Relaxed structures: MgZnO2

One point defect at a time was put into strained MgZnO2: O vacancy; Mg vacancy; Zn vacancy. The perfect cell has 28 atoms. Its lattice was held, and the atoms relaxed.

A neutral O vacancy in MgZnO2 (R-3m), under -3% of biaxial strain in the (0001) plane ({111} on the underlying cubic axes), 28-atom cell, relaxed in PBEsol (VASP):
{"group": "R3", "cell": {"a": 7.717, "c": 14.897}, "sites": [["Mg", "3a", 0, 0, 0.5008], ["Mg", "9b", 0.0503, 0.2467, 0.1634], ["Mg", "9b", 0.1406, 0.7119, 0.5007], ["O", "3a", 0, 0, 0.754], ["O", "9b", 0.0486, 0.2398, 0.9154], ["O", "9b", 0.0525, 0.241, 0.4216], ["O", "9b", 0.1434, 0.7165, 0.2487], ["O", "9b", 0.1445, 0.7133, 0.7553], ["Zn", "3a", 0, 0, 0.002], ["Zn", "9b", 0.0529, 0.2403, 0.6685], ["Zn", "9b", 0.1647, 0.7083, 0.9918]]}

A neutral Zn vacancy in MgZnO2 (R-3m), under -3% of biaxial strain in the (0001) plane ({111} on the underlying cubic axes), 28-atom cell, spin-polarized, relaxed in PBEsol (VASP):
{"group": "R-3", "cell": {"a": 7.717, "c": 14.897}, "sites": [["Mg", "3b", 0, 0, 0.5], ["Mg", "18f", 0.0493, 0.2336, 0.1628], ["O", "6c", 0, 0, 0.249], ["O", "18f", 0.0459, 0.236, 0.4178], ["O", "18f", 0.0493, 0.2525, 0.9109], ["Zn", "18f", 0.0559, 0.2506, 0.6676]]}
